Relaxed structures: ScZnInO4

Shear strain was applied to ScZnInO4 between [0001] and [1-100]. The strain is the decrease of the right angle between them, in hundredths of a radian. Only the atoms relaxed in the strained cells.

ScZnInO4 (R3m), +1.5% shear strain between [0001] and [1-100], relaxed in PBE (VASP):
{"group": "Cm", "cell": {"a": 5.954, "b": 3.437, "c": 9.142, "beta": 101.68}, "sites": [["In", "2a", 0.0017, 0, 0.0023], ["O", "2a", 0.1206, 0, 0.3623], ["O", "2a", 0.2073, 0.5, 0.123], ["O", "2a", 0.2982, 0, 0.8872], ["O", "2a", 0.3662, 0.5, 0.6008], ["Sc", "2a", 0.2866, 0.5, 0.3602], ["Zn", "2a", 0.2195, 0, 0.6642]]}

ScZnInO4 (R3m), +3% shear strain between [0001] and [1-100], relaxed in PBE (VASP):
{"group": "Cm", "cell": {"a": 5.954, "b": 3.437, "c": 9.114, "beta": 100.85}, "sites": [["In", "2a", 0.0028, 0, 0.0022], ["O", "2a", 0.1204, 0, 0.3623], ["O", "2a", 0.2069, 0.5, 0.123], ["O", "2a", 0.3008, 0, 0.8872], ["O", "2a", 0.3652, 0.5, 0.6008], ["Sc", "2a", 0.2864, 0.5, 0.3602], ["Zn", "2a", 0.2175, 0, 0.6643]]}

ScZnInO4 (R3m), +4.5% shear strain between [0001] and [1-100], relaxed in PBE (VASP):
{"group": "Cm", "cell": {"a": 5.955, "b": 3.437, "c": 9.086, "beta": 100.03}, "sites": [["In", "2a", 0.0038, 0, 0.0022], ["O", "2a", 0.1203, 0, 0.3623], ["O", "2a", 0.2065, 0.5, 0.123], ["O", "2a", 0.3033, 0, 0.887], ["O", "2a", 0.3642, 0.5, 0.6009], ["Sc", "2a", 0.2864, 0.5, 0.3602], ["Zn", "2a", 0.2155, 0, 0.6644]]}
